Relaxed structures: InGa5AsSb5

In InGa5AsSb5, one Sb atom in 20 (site 1 of 5) was replaced by P or Se. All runs used one cell of 48 atoms, in which the atoms and the lattice relaxed.

InGa5AsSb5 (P3m1), relaxed in PBE0-1/3:
{"group": "P3m1", "cell": {"a": 4.314, "c": 21.173}, "sites": [["As", "1c", "2/3", "1/3", 0.7893], ["Ga", "1a", 0, 0, 0.3402], ["Ga", "1a", 0, 0, 0.8249], ["Ga", "1b", "1/3", "2/3", 0.5066], ["Ga", "1b", "1/3", "2/3", 0.9906], ["Ga", "1c", "2/3", "1/3", 0.6728], ["In", "1c", "2/3", "1/3", 0.1663], ["Sb", "1a", 0, 0, 0.4652], ["Sb", "1a", 0, 0, 0.9495], ["Sb", "1b", "1/3", "2/3", 0.1145], ["Sb", "1b", "1/3", "2/3", 0.6315], ["Sb", "1c", "2/3", "1/3", 0.2987]]}

P substituting for Sb (site 1 of 5) in InGa5AsSb5 (P3m1), 1 in 20, relaxed in r2SCAN:
{"group": "P3m1", "cell": {"a": 8.632, "c": 21.168}, "sites": [["As", "1c", "2/3", "1/3", 0.2094], ["As", "3d", 0.1654, 0.3309, 0.2076], ["Ga", "1a", 0, 0, 0.1692], ["Ga", "1a", 0, 0, 0.6583], ["Ga", "1b", "1/3", "2/3", 0.0119], ["Ga", "1b", "1/3", "2/3", 0.491], ["Ga", "1c", "2/3", "1/3", 0.325], ["Ga", "3d", 0.001, 0.5005, 0.1771], ["Ga", "3d", 0.1655, 0.331, 0.3239], ["Ga", "3d", 0.311, 0.1555, 0.0151], ["Ga", "3d", 0.3334, 0.1667, 0.4916], ["Ga", "3d", 0.5011, 0.0022, 0.6592], ["In", "1c", "2/3", "1/3", 0.8398], ["In", "3d", 0.1666, 0.3332, 0.8327], ["P", "1a", 0, 0, 0.0537], ["Sb", "1a", 0, 0, 0.5335], ["Sb", "1b", "1/3", "2/3", 0.3652], ["Sb", "1b", "1/3", "2/3", 0.887], ["Sb", "1c", "2/3", "1/3", 0.7048], ["Sb", "3d", 0.1666, 0.3333, 0.7003], ["Sb", "3d", 0.3268, 0.1634, 0.8899], ["Sb", "3d", 0.3334, 0.1667, 0.3668], ["Sb", "3d", 0.5002, 0.0004, 0.0522], ["Sb", "3d", 0.5002, 0.0004, 0.5339]]}

P substituting for Sb (site 1 of 5) in InGa5AsSb5 (P3m1), 1 in 20, relaxed in PBEsol:
{"group": "P3m1", "cell": {"a": 8.604, "c": 21.081}, "sites": [["As", "1c", "2/3", "1/3", 0.2088], ["As", "3d", 0.1654, 0.3308, 0.2071], ["Ga", "1a", 0, 0, 0.1693], ["Ga", "1a", 0, 0, 0.6582], ["Ga", "1b", "1/3", "2/3", 0.0124], ["Ga", "1b", "1/3", "2/3", 0.4908], ["Ga", "1c", "2/3", "1/3", 0.3248], ["Ga", "3d", 0.0011, 0.5005, 0.177], ["Ga", "3d", 0.1655, 0.3311, 0.3237], ["Ga", "3d", 0.3101, 0.1551, 0.0163], ["Ga", "3d", 0.3335, 0.1668, 0.4914], ["Ga", "3d", 0.5013, 0.0026, 0.6592], ["In", "1c", "2/3", "1/3", 0.84], ["In", "3d", 0.1664, 0.3328, 0.8325], ["P", "1a", 0, 0, 0.0538], ["Sb", "1a", 0, 0, 0.5334], ["Sb", "1b", "1/3", "2/3", 0.3649], ["Sb", "1b", "1/3", "2/3", 0.8872], ["Sb", "1c", "2/3", "1/3", 0.7052], ["Sb", "3d", 0.1667, 0.3333, 0.7003], ["Sb", "3d", 0.3266, 0.1633, 0.8906], ["Sb", "3d", 0.3334, 0.1667, 0.3666], ["Sb", "3d", 0.5002, 0.0004, 0.5339], ["Sb", "3d", 0.5004, 0.0008, 0.0518]]}

P substituting for Sb (site 1 of 5) in InGa5AsSb5 (P3m1), 1 in 20, relaxed in PBE0-1/3:
{"group": "P3m1", "cell": {"a": 8.589, "c": 21.071}, "sites": [["As", "1c", "2/3", "1/3", 0.2095], ["As", "3d", 0.1654, 0.3307, 0.2079], ["Ga", "1a", 0, 0, 0.1674], ["Ga", "1a", 0, 0, 0.6594], ["Ga", "1b", "1/3", "2/3", 0.0099], ["Ga", "1b", "1/3", "2/3", 0.4925], ["Ga", "1c", "2/3", "1/3", 0.3259], ["Ga", "3d", 0.0008, 0.5004, 0.1743], ["Ga", "3d", 0.1655, 0.3311, 0.325], ["Ga", "3d", 0.3112, 0.1556, 0.0133], ["Ga", "3d", 0.3334, 0.1667, 0.4928], ["Ga", "3d", 0.5011, 0.0023, 0.6606], ["In", "1c", "2/3", "1/3", 0.8411], ["In", "3d", 0.1667, 0.3334, 0.8334], ["P", "1a", 0, 0, 0.0524], ["Sb", "1a", 0, 0, 0.5343], ["Sb", "1b", "1/3", "2/3", 0.3662], ["Sb", "1b", "1/3", "2/3", 0.8856], ["Sb", "1c", "2/3", "1/3", 0.7061], ["Sb", "3d", 0.1665, 0.3331, 0.7011], ["Sb", "3d", 0.3264, 0.1632, 0.8887], ["Sb", "3d", 0.3334, 0.1667, 0.3676], ["Sb", "3d", 0.5002, 0.0004, 0.0501], ["Sb", "3d", 0.5003, 0.0007, 0.5349]]}

Se substituting for Sb (site 1 of 5) in InGa5AsSb5 (P3m1), 1 in 20, relaxed in r2SCAN:
{"group": "P3m1", "cell": {"a": 8.674, "c": 21.248}, "sites": [["As", "1c", "2/3", "1/3", 0.2104], ["As", "3d", 0.1668, 0.3336, 0.2089], ["Ga", "1a", 0, 0, 0.1775], ["Ga", "1a", 0, 0, 0.6582], ["Ga", "1b", "1/3", "2/3", 0.0094], ["Ga", "1b", "1/3", "2/3", 0.4919], ["Ga", "1c", "2/3", "1/3", 0.3262], ["Ga", "3d", 0.1657, 0.3314, 0.3254], ["Ga", "3d", 0.3326, 0.1663, 0.0114], ["Ga", "3d", 0.3332, 0.1666, 0.4922], ["Ga", "3d", 0.5005, 0.001, 0.1783], ["Ga", "3d", 0.5008, 0.0015, 0.659], ["In", "1c", "2/3", "1/3", 0.8377], ["In", "3d", 0.1673, 0.3347, 0.8319], ["Sb", "1a", 0, 0, 0.5336], ["Sb", "1b", "1/3", "2/3", 0.3662], ["Sb", "1b", "1/3", "2/3", 0.8856], ["Sb", "1c", "2/3", "1/3", 0.7034], ["Sb", "3d", 0.0037, 0.5019, 0.0533], ["Sb", "3d", 0.1666, 0.3331, 0.6998], ["Sb", "3d", 0.3273, 0.1637, 0.8873], ["Sb", "3d", 0.3334, 0.1667, 0.3675], ["Sb", "3d", 0.5003, 0.0006, 0.534], ["Se", "1a", 0, 0, 0.0526]]}

Se substituting for Sb (site 1 of 5) in InGa5AsSb5 (P3m1), 1 in 20, relaxed in PBEsol:
{"group": "P3m1", "cell": {"a": 8.643, "c": 21.155}, "sites": [["As", "1c", "2/3", "1/3", 0.2102], ["As", "3d", 0.1668, 0.3336, 0.2087], ["Ga", "1a", 0, 0, 0.1774], ["Ga", "1a", 0, 0, 0.6583], ["Ga", "1b", "1/3", "2/3", 0.0094], ["Ga", "1b", "1/3", "2/3", 0.492], ["Ga", "1c", "2/3", "1/3", 0.3263], ["Ga", "3d", 0.1656, 0.3313, 0.3254], ["Ga", "3d", 0.3316, 0.1658, 0.0114], ["Ga", "3d", 0.3332, 0.1666, 0.4923], ["Ga", "3d", 0.5005, 0.001, 0.1784], ["Ga", "3d", 0.501, 0.0019, 0.6592], ["In", "1c", "2/3", "1/3", 0.8383], ["In", "3d", 0.1675, 0.3349, 0.8316], ["Sb", "1a", 0, 0, 0.5336], ["Sb", "1b", "1/3", "2/3", 0.3661], ["Sb", "1b", "1/3", "2/3", 0.8855], ["Sb", "1c", "2/3", "1/3", 0.7039], ["Sb", "3d", 0.0036, 0.5018, 0.0533], ["Sb", "3d", 0.1666, 0.3332, 0.6997], ["Sb", "3d", 0.3266, 0.1633, 0.8872], ["Sb", "3d", 0.3335, 0.1667, 0.3675], ["Sb", "3d", 0.5003, 0.0006, 0.534], ["Se", "1a", 0, 0, 0.0528]]}

Se substituting for Sb (site 1 of 5) in InGa5AsSb5 (P3m1), 1 in 20, relaxed in HSE06:
{"group": "P3m1", "cell": {"a": 8.683, "c": 21.248}, "sites": [["As", "1c", "2/3", "1/3", 0.2099], ["As", "3d", 0.1667, 0.3334, 0.2086], ["Ga", "1a", 0, 0, 0.1768], ["Ga", "1a", 0, 0, 0.659], ["Ga", "1b", "1/3", "2/3", 0.0099], ["Ga", "1b", "1/3", "2/3", 0.4916], ["Ga", "1c", "2/3", "1/3", 0.326], ["Ga", "3d", 0.1659, 0.3318, 0.3252], ["Ga", "3d", 0.3308, 0.1654, 0.0117], ["Ga", "3d", 0.3334, 0.1667, 0.4924], ["Ga", "3d", 0.5001, 0.0002, 0.1779], ["Ga", "3d", 0.5007, 0.0013, 0.6592], ["In", "1c", "2/3", "1/3", 0.8368], ["In", "3d", 0.1669, 0.3338, 0.8328], ["Sb", "1a", 0, 0, 0.5341], ["Sb", "1b", "1/3", "2/3", 0.3661], ["Sb", "1b", "1/3", "2/3", 0.8856], ["Sb", "1c", "2/3", "1/3", 0.7027], ["Sb", "3d", 0.0001, 0.5001, 0.534], ["Sb", "3d", 0.0018, 0.5009, 0.0525], ["Sb", "3d", 0.1668, 0.3335, 0.7005], ["Sb", "3d", 0.3293, 0.1647, 0.8871], ["Sb", "3d", 0.3332, 0.1666, 0.3675], ["Se", "1a", 0, 0, 0.053]]}
